Relaxed structures: Zr4FeCo

In Zr4FeCo, one Zr atom in 16 was replaced by Mo or Hf. All runs used one cell of 24 atoms, in which the atoms and the lattice relaxed.

Zr4FeCo (I422), relaxed in HSE06:
{"group": "I422", "cell": {"a": 6.214, "c": 5.73}, "sites": [["Co", "2b", 0, 0, 0.5], ["Fe", "2a", 0, 0, 0], ["Zr", "8j", 0.1811, 0.3189, 0.25]]}

Mo substituting for Zr in Zr4FeCo (I422), 1 in 16, relaxed in r2SCAN:
24
Lattice="-0.0136 6.2457 5.6233 6.2202 0.0118 5.5944 6.2457 -0.0136 -5.6233" pbc="T T T"
Zr 8.261 1.101 -1.415
Zr 5.14 2.001 -1.404
Fe 6.241 0.018 -0.019
Co 9.316 3.154 0.007
Fe 6.344 6.181 0.063
Zr 4.093 0.983 1.395
Zr 10.458 1.113 1.381
Zr 1.113 1.982 1.401
Zr 7.324 2.034 1.379
Zr 5.145 4.214 1.411
Mo 8.193 5.083 1.395
Fe 9.291 3.233 2.727
Fe 3.128 3.131 2.809
Co 6.264 6.205 2.783
Zr 8.242 1.14 4.178
Zr 5.111 2.029 4.194
Zr 1.112 4.235 4.248
Zr 7.332 4.247 4.165
Zr 10.471 5.143 4.206
Zr 4.212 5.151 4.205
Co 9.334 3.138 5.581
Zr 5.079 4.248 7.012
Zr 8.231 5.146 7.004
Co 6.224 6.249 8.426

Mo substituting for Zr in Zr4FeCo (I422), 1 in 16, relaxed in PBEsol:
24
Lattice="-0.0168 6.2126 5.4747 6.1865 0.0094 5.4456 6.2126 -0.0168 -5.4747" pbc="T T T"
Zr 8.239 1.057 -1.4
Zr 5.127 2.006 -1.368
Fe 6.222 0.013 -0.017
Co 9.268 3.114 0.005
Fe 6.288 6.137 0.063
Zr 10.381 1.083 1.343
Zr 7.272 2.041 1.34
Zr 4.057 0.962 1.358
Zr 1.083 1.996 1.361
Zr 5.136 4.177 1.376
Mo 8.226 5.131 1.358
Fe 3.108 3.127 2.732
Fe 9.232 3.193 2.652
Co 6.209 6.173 2.711
Zr 7.262 4.193 4.044
Zr 8.211 1.098 4.079
Zr 5.101 2.032 4.083
Zr 1.076 4.184 4.146
Zr 4.152 5.144 4.116
Zr 10.379 5.125 4.082
Co 9.281 3.129 5.429
Zr 5.074 4.2 6.829
Zr 8.201 5.133 6.818
Co 6.197 6.212 8.207

Mo substituting for Zr in Zr4FeCo (I422), 1 in 16, relaxed in HSE06:
24
Lattice="-0.0266 6.2015 5.7042 6.1638 0.0112 5.661 6.2015 -0.0266 -5.7042" pbc="T T T"
Zr 8.179 1.11 -1.431
Zr 5.093 1.967 -1.421
Fe 6.191 0.012 -0.022
Co 9.24 3.119 -0.008
Fe 6.276 6.134 0.065
Zr 4.072 0.986 1.41
Zr 10.387 1.111 1.388
Zr 1.111 1.94 1.418
Zr 7.27 1.993 1.393
Zr 5.078 4.184 1.427
Mo 8.076 4.99 1.41
Fe 3.097 3.105 2.842
Fe 9.22 3.19 2.754
Co 6.205 6.155 2.828
Zr 8.16 1.146 4.231
Zr 5.053 2.008 4.241
Zr 7.293 4.235 4.216
Zr 10.396 5.085 4.25
Zr 1.119 4.234 4.307
Zr 4.196 5.093 4.25
Co 9.25 3.098 5.646
Zr 4.999 4.226 7.106
Zr 8.13 5.082 7.092
Co 6.146 6.202 8.539

Hf substituting for Zr in Zr4FeCo (I422), 1 in 16, relaxed in r2SCAN:
24
Lattice="0.0007 6.2521 5.6701 6.2527 0 5.6708 6.2521 0.0007 -5.6701" pbc="T T T"
Zr 8.262 1.113 -1.421
Zr 5.131 2.003 -1.418
Fe 6.262 6.248 0.005
Zr 4.249 1.123 1.418
Zr 10.497 1.119 1.418
Zr 1.12 2 1.419
Zr 7.377 2.016 1.418
Zr 5.142 4.251 1.418
Hf 8.264 5.137 1.418
Fe 3.125 3.128 2.838
Fe 9.374 3.135 2.83
Co 6.265 6.246 2.83
Zr 7.371 4.242 4.244
Zr 10.493 5.131 4.248
Zr 8.258 1.115 4.258
Zr 5.129 2.005 4.254
Zr 1.116 4.244 4.261
Zr 4.24 5.135 4.257
Co 3.121 3.139 5.675
Co 9.377 3.126 5.669
Fe 6.255 6.251 5.668
Zr 5.127 4.246 7.086
Zr 8.261 5.134 7.088
Co 6.253 6.251 8.507

Hf substituting for Zr in Zr4FeCo (I422), 1 in 16, relaxed in PBEsol:
24
Lattice="0.0012 6.2084 5.5586 6.2107 -0.001 5.5611 6.2084 0.0012 -5.5586" pbc="T T T"
Zr 8.216 1.095 -1.391
Zr 5.108 2.001 -1.389
Zr 4.207 1.101 1.391
Zr 10.414 1.099 1.392
Zr 1.1 1.999 1.391
Zr 7.314 2.013 1.393
Zr 5.118 4.209 1.389
Hf 8.216 5.111 1.391
Fe 3.104 3.107 2.78
Fe 9.311 3.113 2.779
Co 6.222 6.203 2.777
Zr 8.215 1.093 4.176
Zr 5.106 2.003 4.17
Zr 1.096 4.201 4.174
Zr 7.308 4.199 4.166
Zr 4.2 5.111 4.172
Zr 10.409 5.109 4.167
Co 3.1 3.116 5.563
Co 9.314 3.104 5.56
Fe 0.009 6.205 5.561
Fe 6.213 6.207 5.559
Zr 5.105 4.203 6.948
Zr 8.219 5.111 6.95
Co 6.212 6.206 8.341

Hf substituting for Zr in Zr4FeCo (I422), 1 in 16, relaxed in HSE06:
24
Lattice="-0.0005 6.2116 5.7281 6.2111 -0.0001 5.7276 6.2116 -0.0005 -5.7281" pbc="T T T"
Zr 8.191 1.119 -1.437
Zr 5.085 1.976 -1.432
Zr 4.235 1.13 1.432
Zr 10.442 1.124 1.432
Zr 1.125 1.975 1.432
Zr 7.342 1.988 1.432
Zr 5.094 4.237 1.432
Hf 8.198 5.092 1.432
Fe 3.104 3.108 2.864
Fe 9.314 3.11 2.862
Co 6.218 6.208 2.86
Zr 8.189 1.12 4.3
Zr 5.082 1.979 4.296
Zr 1.121 4.228 4.303
Zr 7.334 4.227 4.289
Zr 4.225 5.085 4.3
Zr 10.437 5.083 4.292
Co 3.103 3.113 5.731
Co 9.315 3.104 5.727
Fe 0.004 6.209 5.73
Fe 6.213 6.21 5.728
Zr 5.08 4.231 7.16
Zr 8.193 5.088 7.16
Co 6.21 6.21 8.593
